Relaxed structures: YPt2Pd3

Films of YPt2Pd3 with (0001) faces were cut to different thicknesses. Each has the bulk's composition, and bare surfaces. The in-plane lattice was held at the bulk's, and all atoms relaxed.

YPt2Pd3 (R-3m), relaxed in PBEsol:
{"group": "R-3m", "cell": {"a": 5.621, "c": 21.104}, "sites": [["Pd", "18h", 0.0064, 0.5032, 0.2242], ["Pt", "3a", 0, 0, 0], ["Pt", "9e", 0, 0.5, 0], ["Y", "6c", 0, 0, 0.219]]}

The (0001) surface of YPt2Pd3 (R-3m), 7.0 Å film, relaxed in r2SCAN:
12
Lattice="5.659 -0.0004 0 -2.8292 4.9011 0 0 0 17.8155" pbc="T T F"
Y 0.001 0 6.418
Pd 2.83 0.014 6.634
Pd 1.428 2.444 6.634
Pd 4.233 2.444 6.634
Pt 0.001 1.634 8.908
Pt 2.83 1.634 8.908
Pt -1.414 4.085 8.908
Pt 1.416 4.084 8.908
Pd 1.427 0.824 11.182
Pd 4.233 0.824 11.182
Pd 2.83 3.254 11.182
Y 0.001 3.268 11.397

The (0001) surface of YPt2Pd3 (R-3m), 7.0 Å film, relaxed in PBEsol:
12
Lattice="5.6207 -0.0004 0 -2.81 4.8678 0 0 0 17.8155" pbc="T T F"
Y 0.001 0 6.413
Pd 2.811 0.014 6.665
Pd 1.418 2.427 6.665
Pd 4.204 2.427 6.665
Pt 0.001 1.623 8.908
Pt 2.811 1.623 8.908
Pt -1.404 4.057 8.908
Pt 1.406 4.057 8.908
Pd 1.418 0.818 11.151
Pd 4.204 0.818 11.151
Pd 2.811 3.232 11.151
Y 0.001 3.245 11.403

The (0001) surface of YPt2Pd3 (R-3m), 14.0 Å film, relaxed in r2SCAN:
24
Lattice="5.659 -0.0004 0 -2.8292 4.9011 0 0 0 24.8403" pbc="T T F"
Y 0.001 0.001 6.375
Pd 2.83 0.028 6.588
Pd 1.44 2.437 6.588
Pd 4.221 2.437 6.588
Pt 0.001 1.628 8.837
Pt -1.419 4.088 8.837
Pt 1.421 4.088 8.837
Pt 2.831 1.634 8.906
Pd 1.388 0.801 11.198
Pd 4.273 0.801 11.198
Pd 2.831 3.3 11.198
Y 0.001 3.268 11.293
Y 2.831 1.634 13.547
Pd 0.001 1.602 13.642
Pd -1.441 4.101 13.642
Pd 1.444 4.101 13.642
Pt 0.001 3.268 15.934
Pt 1.41 0.814 16.003
Pt 4.251 0.814 16.003
Pt 2.831 3.274 16.003
Pd -1.389 2.465 18.253
Pd 1.392 2.465 18.253
Pd 0.001 4.874 18.253
Y 0.001 0.001 18.466

The (0001) surface of YPt2Pd3 (R-3m), 14.0 Å film, relaxed in PBEsol:
24
Lattice="5.6207 -0.0004 0 -2.81 4.8678 0 0 0 24.8403" pbc="T T F"
Y 0.001 0 6.407
Pd 2.811 0.027 6.661
Pd 1.429 2.421 6.661
Pd 4.193 2.421 6.661
Pt 0.001 1.614 8.878
Pt 2.811 1.623 8.946
Pt -1.412 4.061 8.878
Pt 1.414 4.061 8.878
Pd 1.376 0.795 11.209
Pd 4.246 0.794 11.209
Pd 2.811 3.28 11.209
Y 0.001 3.246 11.309
Y 2.811 1.623 13.531
Pd 0.001 1.589 13.631
Pd -1.434 4.074 13.631
Pd 1.436 4.074 13.631
Pt 0.001 3.246 15.894
Pt 1.398 0.807 15.962
Pt 4.224 0.807 15.962
Pt 2.812 3.255 15.962
Pd -1.381 2.448 18.179
Pd 1.383 2.448 18.179
Pd 0.001 4.842 18.179
Y 0.001 0.001 18.433

The (0001) surface of YPt2Pd3 (R-3m), 21.1 Å film, relaxed in r2SCAN:
36
Lattice="5.659 -0.0004 0 -2.8292 4.9011 0 0 0 31.8652" pbc="T T F"
Y 0.001 0 6.331
Pd 2.83 0.026 6.547
Pd 1.438 2.438 6.547
Pd 4.223 2.438 6.547
Pt 0.001 1.628 8.796
Pt -1.419 4.088 8.796
Pt 1.422 4.088 8.796
Pt 2.83 1.634 8.857
Pd 1.385 0.8 11.153
Pd 4.276 0.799 11.153
Pd 2.831 3.303 11.153
Y 0.001 3.268 11.251
Y 2.831 1.634 13.491
Pd 0.001 1.605 13.599
Pd -1.438 4.099 13.599
Pd 1.441 4.099 13.599
Pt 1.416 0.817 15.933
Pt 4.246 0.817 15.933
Pt 0.002 3.268 15.933
Pt 2.831 3.268 15.933
Pd 2.831 0.029 18.266
Pd 1.441 2.437 18.266
Pd 4.221 2.437 18.266
Y 0.001 0.001 18.374
Y 0.002 3.268 20.614
Pd 1.447 0.835 20.712
Pd 4.215 0.835 20.712
Pd 2.831 3.233 20.712
Pt 0.002 0.001 23.008
Pt 2.831 0.007 23.069
Pt 1.422 2.448 23.069
Pt 4.24 2.448 23.069
Pd 0.002 1.609 25.319
Pd -1.435 4.098 25.319
Pd 1.439 4.098 25.319
Y 2.831 1.634 25.534

The (0001) surface of YPt2Pd3 (R-3m), 21.1 Å film, relaxed in PBEsol:
36
Lattice="5.6207 -0.0004 0 -2.81 4.8678 0 0 0 31.8652" pbc="T T F"
Y 0.001 0 6.408
Pd 2.811 0.025 6.66
Pd 1.428 2.422 6.66
Pd 4.195 2.421 6.66
Pt 0.001 1.614 8.877
Pt 2.811 1.623 8.94
Pt -1.412 4.061 8.877
Pt 1.414 4.061 8.877
Pd 1.374 0.793 11.205
Pd 4.249 0.793 11.205
Pd 2.812 3.283 11.205
Y 0.001 3.246 11.308
Y 2.812 1.623 13.516
Pd 0.001 1.593 13.63
Pd -1.43 4.072 13.63
Pd 1.432 4.072 13.63
Pt 1.407 0.812 15.933
Pt 4.217 0.812 15.933
Pt 0.002 3.246 15.933
Pt 2.812 3.246 15.933
Pd 2.812 0.03 18.235
Pd 1.433 2.42 18.235
Pd 4.191 2.419 18.235
Y 0.001 0.001 18.349
Y 0.002 3.246 20.557
Pd 1.439 0.831 20.66
Pd 4.185 0.831 20.66
Pd 2.812 3.209 20.66
Pt 0.002 0.001 22.925
Pt 2.812 0.01 22.988
Pt 1.415 2.43 22.988
Pt 4.21 2.43 22.988
Pd 0.002 1.598 25.205
Pd -1.425 4.07 25.205
Pd 1.429 4.07 25.205
Y 2.812 1.623 25.457
